Relaxed structures: CaRu2GeAs

Films of CaRu2GeAs with (100) faces were cut to different thicknesses. Each has the bulk's composition, and bare surfaces. The in-plane lattice was held at the bulk's, and all atoms relaxed.

CaRu2GeAs (I4mm), relaxed in PBEsol (VASP):
{"group": "I4mm", "cell": {"a": 4.198, "c": 10.032}, "sites": [["As", "2a", 0, 0, 0.3674], ["Ca", "2a", 0, 0, 0.9999], ["Ge", "2a", 0, 0, 0.6308], ["Ru", "4b", 0, 0.5, 0.251]]}

The (100) surface of CaRu2GeAs (I4mm), 4.2 Å film, relaxed in r2SCAN (VASP):
10
Lattice="4.2219 0 0 0 10.1087 0 0 0 15.0988" pbc="T T F"
As 2.111 1.349 6.215
Ge 2.111 8.778 6.161
Ru 0 2.469 6.832
Ca 2.111 5.034 6.804
Ru 0 7.641 6.792
Ru 2.111 2.586 8.307
Ru 2.111 7.524 8.267
Ca 0 10.089 8.294
Ge 0 3.724 8.937
As 0 6.403 8.884

The (100) surface of CaRu2GeAs (I4mm), 4.2 Å film, relaxed in PBEsol (VASP):
10
Lattice="4.1976 0 0 0 10.0324 0 0 0 15.0988" pbc="T T F"
As 2.099 1.326 6.191
Ge 2.099 8.72 6.155
Ru 0 2.451 6.829
Ca 2.099 5.003 6.807
Ru 0 7.581 6.815
Ru 2.099 2.564 8.283
Ru 2.099 7.467 8.27
Ca 0 10.019 8.292
Ge 0 3.704 8.944
As 0 6.342 8.908

The (100) surface of CaRu2GeAs (I4mm), 6.3 Å film, relaxed in r2SCAN (VASP):
15
Lattice="4.2219 0 0 0 10.1087 0 0 0 17.1977" pbc="T T F"
As 2.111 1.366 6.444
Ge 2.111 8.756 6.435
Ca 2.111 5.055 6.515
Ru 0 2.475 6.605
Ru 0 7.626 6.608
Ca 0 0.002 8.599
Ru 2.111 2.492 8.599
Ge 0 3.755 8.599
As 0 6.375 8.599
Ru 2.111 7.578 8.599
Ru 0 2.475 10.592
Ru 0 7.626 10.59
Ca 2.111 5.055 10.683
As 2.111 1.366 10.754
Ge 2.111 8.756 10.763

The (100) surface of CaRu2GeAs (I4mm), 6.3 Å film, relaxed in PBEsol (VASP):
15
Lattice="4.1976 0 0 0 10.0324 0 0 0 17.1977" pbc="T T F"
As 2.099 1.35 6.441
Ge 2.099 8.706 6.436
Ca 2.099 5.007 6.525
Ru 0 2.461 6.615
Ru 0 7.562 6.616
Ca 0 0.004 8.599
Ru 2.099 2.464 8.599
Ge 0 3.741 8.599
As 0 6.314 8.599
Ru 2.099 7.526 8.599
Ru 0 2.461 10.583
Ru 0 7.562 10.581
Ca 2.099 5.007 10.673
As 2.099 1.35 10.756
Ge 2.099 8.706 10.761

The (100) surface of CaRu2GeAs (I4mm), 8.4 Å film, relaxed in r2SCAN (VASP):
20
Lattice="4.2219 0 0 0 10.1087 0 0 0 19.2965" pbc="T T F"
As 2.111 1.448 6.396
Ge 2.111 8.672 6.393
Ca 2.111 5.061 6.492
Ru 0 2.526 6.604
Ru 0 7.576 6.632
Ca 0 0.003 8.427
Ru 2.111 2.53 8.569
Ru 2.111 7.55 8.59
Ge 0 3.756 8.653
As 0 6.366 8.664
As 2.111 1.312 10.633
Ge 2.111 8.81 10.643
Ru 0 2.496 10.707
Ru 0 7.585 10.728
Ca 2.111 5.057 10.869
Ru 2.111 2.521 12.665
Ru 2.111 7.58 12.693
Ca 0 0.007 12.805
Ge 0 3.618 12.903
As 0 6.502 12.9

The (100) surface of CaRu2GeAs (I4mm), 8.4 Å film, relaxed in PBEsol (VASP):
20
Lattice="4.1976 0 0 0 10.0324 0 0 0 19.2965" pbc="T T F"
As 2.099 1.404 6.402
Ge 2.099 8.648 6.401
Ca 2.099 5.019 6.512
Ru 0 2.495 6.624
Ru 0 7.528 6.648
Ca 0 0.001 8.447
Ru 2.099 2.502 8.57
Ru 2.099 7.498 8.589
Ge 0 3.737 8.659
As 0 6.311 8.667
As 2.099 1.295 10.63
Ge 2.099 8.754 10.638
Ru 0 2.481 10.707
Ru 0 7.518 10.726
Ca 2.099 5.018 10.849
Ru 2.099 2.512 12.648
Ru 2.099 7.512 12.672
Ca 0 0.003 12.785
Ge 0 3.632 12.895
As 0 6.421 12.894
